Relaxed structures: AgAuCd2Sb2

In AgAuCd2Sb2, every Sb atom was replaced by As or Bi. Each began in the structure of AgAuCd2Sb2, and the atoms and the lattice relaxed within its symmetry.

AgAuCd2As2 (R3m), held on the lattice of AgAuCd2Sb2, relaxed in PBE (VASP):
{"group": "R3m", "cell": {"a": 4.721, "c": 23.14}, "sites": [["Ag", "3a", 0, 0, 0.3741], ["As", "3a", 0, 0, 0.5011], ["As", "3a", 0, 0, 0], ["Au", "3a", 0, 0, 0.8754], ["Cd", "3a", 0, 0, 0.2488], ["Cd", "3a", 0, 0, 0.7506]]}
